Relaxed structures: MgZnO2

In MgZnO2, one Mg atom in 8 was replaced by Y or Ag. All runs used one cell of 32 atoms, in which the atoms and the lattice relaxed.

Y substituting for Mg in MgZnO2 (Pmc21), 1 in 8, relaxed in r2SCAN:
32
Lattice="0 -5.1818 -5.6938 0 -5.1698 5.6825 -6.6528 -5.1758 -0.0057" pbc="T T T"
O -5.014 -9.731 -4.776
Zn -6.633 -10.393 -3.813
O -3.288 -7.208 -3.836
Zn -6.631 -12.932 -1.947
O -3.316 -9.754 -1.869
O -6.624 -9.744 -1.935
Zn -3.348 -7.757 -1.942
O -3.355 -4.568 -1.93
Zn -6.581 -7.757 -1.827
O -1.663 -7.075 -1.087
Mg -1.663 -5.076 -1.069
Mg -1.663 -10.417 -1.005
Mg -4.991 -10.332 -0.978
Mg -4.988 -5.156 -0.973
O -5.04 -12.318 -0.917
O -4.94 -7.142 -0.911
O -1.663 -9.788 0.902
O -4.966 -9.725 0.913
O -1.663 -4.72 0.916
Mg -4.935 -12.926 0.957
Mg -5.044 -7.75 0.962
Y -1.663 -7.615 0.985
Mg -1.663 -2.666 0.954
Zn -3.346 -10.387 1.875
Zn -6.583 -10.256 1.918
Zn -3.397 -5.08 1.923
O -0.039 -2.026 1.858
O -6.492 -12.276 1.972
O -3.487 -7.1 1.978
O -0.011 -4.572 3.825
Zn -3.398 -7.751 3.861
O -1.663 -7.23 4.734

Y substituting for Mg in MgZnO2 (Pmc21), 1 in 8, relaxed in PBEsol:
32
Lattice="0 -5.1845 -5.685 0 -5.1727 5.6739 -6.657 -5.1786 -0.0056" pbc="T T T"
O -5.014 -9.742 -4.767
Zn -6.637 -10.394 -3.812
O -3.29 -7.201 -3.82
Zn -6.635 -12.94 -1.938
O -3.318 -9.754 -1.876
O -6.63 -9.746 -1.94
Zn -3.35 -7.762 -1.932
O -3.355 -4.567 -1.934
Zn -6.59 -7.763 -1.822
O -1.664 -7.087 -1.075
Mg -1.664 -5.081 -1.069
Mg -1.664 -10.421 -1.01
Mg -4.995 -10.338 -0.985
Mg -4.991 -5.159 -0.98
O -5.039 -12.33 -0.919
O -4.946 -7.151 -0.914
O -1.664 -9.788 0.901
O -4.971 -9.736 0.913
O -1.664 -4.721 0.917
Mg -4.938 -12.933 0.962
Mg -5.047 -7.755 0.968
Y -1.664 -7.626 0.99
Mg -1.664 -2.666 0.963
Zn -3.348 -10.388 1.868
Zn -6.592 -10.267 1.908
Zn -3.394 -5.088 1.914
O -0.038 -2.016 1.865
O -6.507 -12.283 1.972
O -3.479 -7.104 1.978
O -0.011 -4.569 3.809
Zn -3.396 -7.757 3.857
O -1.664 -7.236 4.727

Y substituting for Mg in MgZnO2 (Pmc21), 1 in 8, relaxed in r2SCAN+D3(BJ)-ATM:
32
Lattice="0 -5.1602 -5.6825 0 -5.1479 5.6709 -6.641 -5.1541 -0.0058" pbc="T T T"
O -5.006 -9.693 -4.767
Zn -6.624 -10.348 -3.808
O -3.28 -7.181 -3.831
Zn -6.619 -12.876 -1.944
O -6.611 -9.706 -1.933
O -3.309 -9.715 -1.863
Zn -3.342 -7.722 -1.938
O -3.35 -4.552 -1.927
Zn -6.569 -7.723 -1.822
O -1.66 -7.044 -1.09
Mg -1.66 -5.051 -1.07
Mg -1.66 -10.374 -1
Mg -4.983 -10.287 -0.977
Mg -4.979 -5.133 -0.971
O -5.032 -12.268 -0.914
O -4.929 -7.114 -0.908
O -4.956 -9.686 0.91
O -1.66 -9.743 0.899
O -1.66 -4.71 0.913
Mg -4.926 -12.87 0.955
Mg -5.035 -7.716 0.96
Y -1.66 -7.571 0.982
Mg -1.66 -2.66 0.953
Zn -3.338 -10.341 1.869
Zn -6.569 -10.21 1.915
Zn -3.393 -5.056 1.921
O -0.04 -2.021 1.852
O -6.477 -12.225 1.971
O -3.484 -7.071 1.977
O -0.011 -4.555 3.819
Zn -3.393 -7.717 3.854
O -1.66 -7.204 4.726

Ag substituting for Mg in MgZnO2 (Pmc21), 1 in 8, spin-polarized, relaxed in r2SCAN:
32
Lattice="0 -5.1949 -5.5873 0 -5.2267 5.6161 -6.5871 -5.2108 0.0144" pbc="T T T"
O -4.95 -9.781 -4.654
Zn -6.54 -10.455 -3.688
O -3.309 -7.239 -3.704
Zn -6.564 -7.808 -1.862
Zn -6.567 -13.021 -1.821
O -6.559 -9.79 -1.83
O -3.278 -9.792 -1.806
Zn -3.314 -7.81 -1.836
O -3.322 -4.579 -1.845
O -1.647 -7.075 -1.039
O -4.94 -12.398 -0.884
Mg -1.647 -10.471 -0.943
Mg -4.926 -10.416 -0.925
O -4.941 -7.187 -0.899
Mg -4.954 -5.205 -0.939
Mg -1.647 -5.094 -0.945
O -4.931 -9.797 0.948
O -1.647 -4.528 0.944
Mg -4.919 -13.039 0.975
O -1.647 -10.147 0.988
Ag -1.647 -7.878 0.952
Mg -4.962 -7.829 0.96
Mg -1.647 -2.518 0.964
Zn -3.341 -10.471 1.913
O -6.572 -7.255 1.897
O -3.46 -7.105 1.937
Zn -3.282 -5.147 1.873
Zn -0.011 -5.147 1.873
O -6.42 -12.316 1.952
Zn -3.317 -7.824 3.739
O -0.016 -4.597 3.782
O -1.647 -7.266 4.648

Ag substituting for Mg in MgZnO2 (Pmc21), 1 in 8, spin-polarized, relaxed in PBEsol:
32
Lattice="0 -5.1852 -5.5623 0 -5.2644 5.6352 -6.5709 -5.2248 0.0365" pbc="T T T"
O -4.93 -9.796 -4.597
O -3.315 -7.23 -3.666
Zn -6.503 -10.473 -3.62
Zn -6.554 -13.047 -1.765
O -6.535 -9.785 -1.784
O -3.265 -9.804 -1.764
Zn -6.557 -7.812 -1.834
Zn -3.302 -7.822 -1.801
O -3.322 -4.56 -1.82
O -1.643 -7.045 -1.054
Mg -1.643 -10.495 -0.89
Mg -4.913 -10.441 -0.88
O -4.929 -7.202 -0.868
Mg -4.943 -5.216 -0.917
Mg -1.643 -5.081 -0.93
O -4.927 -12.427 -0.832
Ag -1.643 -7.991 0.862
Mg -4.929 -13.082 1.033
O -4.926 -9.835 1.001
Mg -4.927 -7.857 0.996
O -1.643 -4.539 0.97
Mg -1.643 -2.536 0.995
O -1.643 -10.161 1.075
O -6.541 -7.27 1.932
Zn -3.26 -5.191 1.893
Zn -0.025 -5.191 1.893
O -6.459 -12.371 1.996
Zn -3.353 -10.513 1.978
O -3.397 -7.146 1.959
Zn -3.3 -7.851 3.765
O -0.02 -4.619 3.798
O -1.643 -7.297 4.703

Ag substituting for Mg in MgZnO2 (Pmc21), 1 in 8, spin-polarized, relaxed in r2SCAN+D3(BJ)-ATM:
32
Lattice="0 -5.1787 -5.5731 0 -5.2108 5.6024 -6.5734 -5.1948 0.0147" pbc="T T T"
O -4.939 -9.751 -4.642
Zn -6.523 -10.423 -3.678
O -3.304 -7.218 -3.694
Zn -6.55 -7.784 -1.858
Zn -6.554 -12.98 -1.814
O -6.544 -9.761 -1.825
O -3.27 -9.762 -1.799
Zn -3.306 -7.785 -1.829
O -3.316 -4.566 -1.84
O -1.643 -7.051 -1.036
O -4.93 -12.359 -0.881
Mg -4.916 -10.383 -0.922
Mg -1.643 -10.441 -0.942
O -4.93 -7.165 -0.896
Mg -4.944 -5.188 -0.937
Mg -1.643 -5.074 -0.942
O -4.921 -9.767 0.946
Ag -1.643 -7.862 0.95
O -1.643 -4.51 0.942
Mg -4.91 -12.999 0.973
O -1.643 -10.127 0.986
Mg -4.95 -7.804 0.958
Mg -1.643 -2.504 0.961
O -6.409 -12.276 1.946
Zn -3.337 -10.439 1.91
O -6.556 -7.235 1.894
O -3.451 -7.082 1.931
Zn -3.274 -5.127 1.867
Zn -0.013 -5.127 1.867
Zn -3.31 -7.8 3.73
O -0.016 -4.584 3.774
O -1.643 -7.246 4.635
